Crystal record: YAuSi (Pnma)

The starting structure is a calculated one from the Open Quantum Materials Database.

The geometry is from PBEsol (our DFT code, 420 eV cutoff) under symmetry constraints. Single-point runs followed with the hybrid HSE06 (our DFT code) and r2SCAN (VASP). Values from the machine-learned potential SevenNet-0 follow a separate relaxation.

Computing times, on virtual CPUs of a shared AMD EPYC server
Method | k-points | One run
PBEsol (our DFT code) | 4×7×4 | 49 s on 1 CPU
r2SCAN (VASP) | 4×7×4 | not given
mBEEF (VASP) | 4×7×4 | not given
HSE06 (our DFT code) | 4×7×4 | 2.3 min on 6 CPUs
SevenNet-0 | n/a | under 1 s on 1 CPU
One run is the wall time to compute the 12-atom cell from scratch, at fixed geometry with those k-points, plus any analysis of its bands, orbitals and charges, which differs between methods.

HSE06 tends to make a metal's bands too wide and its moments too large, so a GGA is often nearer to measurement. The density of states is a broadened average over interpolated bands, and can be 20% or more from the value at the Fermi level itself.

The crystal is orthorhombic (Pnma). Its primitive cell in fractional coordinates:
a, b, c = 7.035, 4.225, 7.72 Å; α, β, γ = 90°, 90°, 90°
Si 0.7777 0.25 0.3942
Si 0.2223 0.75 0.6058
Si 0.7223 0.75 0.8942
Si 0.2777 0.25 0.1058
Y 0.51 0.25 0.6928
Y 0.49 0.75 0.3072
Y 0.99 0.75 0.1928
Y 0.01 0.25 0.8072
Au 0.6773 0.25 0.0734
Au 0.3227 0.75 0.9266
Au 0.8227 0.75 0.5734
Au 0.1773 0.25 0.4266

Property | Method and value
Formation energy (eV/atom) | PBEsol gives −0.895, SevenNet-0 gives −0.854
Volume per atom (Å³) | PBEsol gives 19.12, SevenNet-0 gives 20.17
Bulk modulus (GPa) | PBEsol gives 113, SevenNet-0 gives 97
Density of states within 0.4 eV of E_F (states/eV per atom) | PBEsol gives 0.42, HSE06 gives 0.25, r2SCAN gives 0.34
Shear modulus (GPa) | PBEsol gives 56, SevenNet-0 gives 22
Debye temperature from elasticity (K) | PBEsol gives 309, SevenNet-0 gives 197
Highest phonon at Γ (cm⁻¹) | PBEsol gives 326, SevenNet-0 gives 284

It has no band gap in PBEsol. It has none in HSE06 either.

A sample of this composition has been made, with a cell that fits P63mc (Fornasini et al., 1992).

At 0 K, PBEsol finds no imaginary vibration at the zone centre.